Magnetic moments of MgZnMn3O8 (P63mc)

The starting structure is that of Zn2Mn3O8 (P63mc), with the Zn on one of its sites replaced by Mg.

VASP relaxed the atoms and the lattice in PBE+U, with PBE PAW potentials (O, Mg, Mn_pv, Zn), a 520 eV cutoff, Gaussian smearing of 0.05 eV, U = 3.9 eV on Mn d and 5×5×3 k-points along the computed cell's own vectors. r2SCAN was run once at that geometry, with no U, from the same starting spins. The spins are collinear and spin–orbit coupling is left out, so no moment has an orbital part. An atom's moment is the part within a sphere round it, so the atoms' moments needn't add up to the cell's. In a test, such moments on V to Ni lay typically 0.2 to 0.4 μB from measured ordered moments. In a test, a search of spin orders like the one below ended with antiparallel spins for three in four known antiferromagnets, and with parallel ones for seven in eight ferromagnets.

Computing times, on virtual CPUs of a shared server
Method | k-points | Work | Runs | Total CPU time
PBE+U (VASP) | 5×5×3 | 1 cell of 26 atoms, relaxed | 4 | 96 min
r2SCAN (VASP) | 5×5×3 | 1 cell of 26 atoms, fixed geometry | 1 | 42 min
A total includes any relaxation, mostly from another method's geometry, and further runs for band edges, spin states, other properties or references, whose cells and meshes can differ.

The PBE+U formation energy is against the pure elements, each relaxed by the same method but with no U on Mn. It includes the fitted corrections of Wang et al. (2021) that the Materials Project uses: −0.687 eV for each O and −1.668 eV for each Mn. In a test on known compounds, such values lay typically 0.05 eV per atom from measured enthalpies, and over 0.18 in one case of ten. It doesn't show whether the crystal is stable against other compounds.

Property | Method and value
Net spin moment of the 26-atom cell | PBE+U gives 18.00 μB, r2SCAN gives 18.00 μB
Formation energy | PBE+U gives −2.052 eV/atom
Volume | PBE+U gives 10.63 Å³ per atom

In PBE+U the state given has parallel spins, and a gap at the computed k-points. Its spins started with sizes of 5 μB on Mn. The crystal was first relaxed from a start with parallel spins, and two other patterns of signs were then tried at that geometry. The first state is the one given. The nearest other had antiparallel spins that cancel, and lay 4 meV per atom of Mn above it. So small a difference leaves the true order open. The relaxation kept the symmetry of the atoms and their starting spins. Any distortions of under 0.02 Å were then averaged out.

The crystal is hexagonal, P63mc (No. 186), with a = 5.845 Å, c = 9.344 Å. These and the sites are of the conventional cell, and the computed one has 26 atoms.

Element | Site | Position | Spin moment in PBE+U (μB) | Spin moment in r2SCAN (μB)
O | 6c | 0.3183, 0.1592, 0.1438 | −0.04 | 0.05
O | 6c | 0.0382, 0.5191, 0.3652 | −0.06 | −0.01
O | 2a | 0, 0, 0.3511 | −0.16 | −0.06
O | 2b | 1/3, 2/3, 0.1371 | −0.09 | −0.02
Mg | 2b | 2/3, 1/3, 0.0280 | 0.00 | 0.00
Mn | 6c | 0.1636, 0.3272, 0.2452 | 3.14 | 2.91
Zn | 2b | 2/3, 1/3, 0.4149 | 0.01 | 0.02